Ta3W2Mo3 (Pmmm)

The starting structure is a calculated one from the Alexandria database (agm005574378).

The geometry is from r2SCAN (VASP, 450 eV cutoff) under symmetry constraints. Values from PBEsol (GPAW) and the machine-learned potential MACE-MPA-0 follow a separate relaxation.

Computing times, on virtual CPUs of a shared AMD EPYC server
Method | k-points | One run
r2SCAN (VASP) | 8×8×6 | not given
PBEsol (GPAW) | 8×8×6 | 2.1 min on 6 CPUs
MN15-L (VASP) | 8×8×6 | not given
revTPSS (VASP) | 8×8×6 | not given
MACE-MPA-0 | n/a | under 1 s on 1 CPU
One run is the wall time to compute the 8-atom cell from scratch, at fixed geometry with those k-points, plus any analysis of its bands, orbitals and charges, which differs between methods.

Optical values are for the mean permittivity over polarisations, from direct transitions, broadened by 0.1 eV or more, and lack excitons, local fields and phonons. They have a k-mesh of their own (12×12×10), which can leave them a few per cent off. Free electrons have Gaussian fillings of 0.2 eV here, and an assumed damping of 0.1 eV. In tests on known metals, the reflectance of orange or red light was typically 5 points off, but up to 30 in coloured ones such as copper and gold. In tests on known crystals, the index and extinction at 193 nm were typically 0.1 off, and at times 0.6. The density of states is a broadened average over interpolated bands, and can be 20% or more from the value at the Fermi level itself.

Property | r2SCAN | PBEsol | MACE-MPA-0
Formation energy (eV/atom) | −0.130 | −0.127 | −0.123
Volume per atom (Å³) | 16.51 | 16.17 | 16.64
Reflectance at 589 nm (%) | 54.4 | 53.3 | n/a
Refractive index at 589 nm | 3.24 | 3.00 | n/a
Extinction coefficient at 193 nm | 3.42 | 3.03 | n/a
Bulk modulus (GPa) | n/a | n/a | 302
Density of states at E_F (states/eV per atom) | 0.49 | 0.50 | n/a

It has no band gap in r2SCAN, and the states at the Fermi level are mainly Mo d, W d and Ta d. In VASP, PBEsol gives a refractive index at 589 nm of 3.35 (while in GPAW it gives 3.00) and an extinction coefficient at 193 nm of 3.33 (while in GPAW it gives 3.03).

At 0 K, MACE-MPA-0 finds no imaginary vibration in a supercell of 64 atoms.

data_Ta3W2Mo3
_symmetry_space_group_name_H-M 'Pmmm'
_symmetry_Int_Tables_number 47
_cell_length_a 4.526
_cell_length_b 4.545
_cell_length_c 6.422
_cell_angle_alpha 90
_cell_angle_beta 90
_cell_angle_gamma 90
loop_
_atom_site_label
_atom_site_fract_x
_atom_site_fract_y
_atom_site_fract_z
Mo1 0.5 0.5 0.5
Mo2 0.5 0 0.2527
Ta1 0 0 0
Ta2 0 0 0.5
Ta3 0.5 0.5 0
W1 0 0.5 0.2534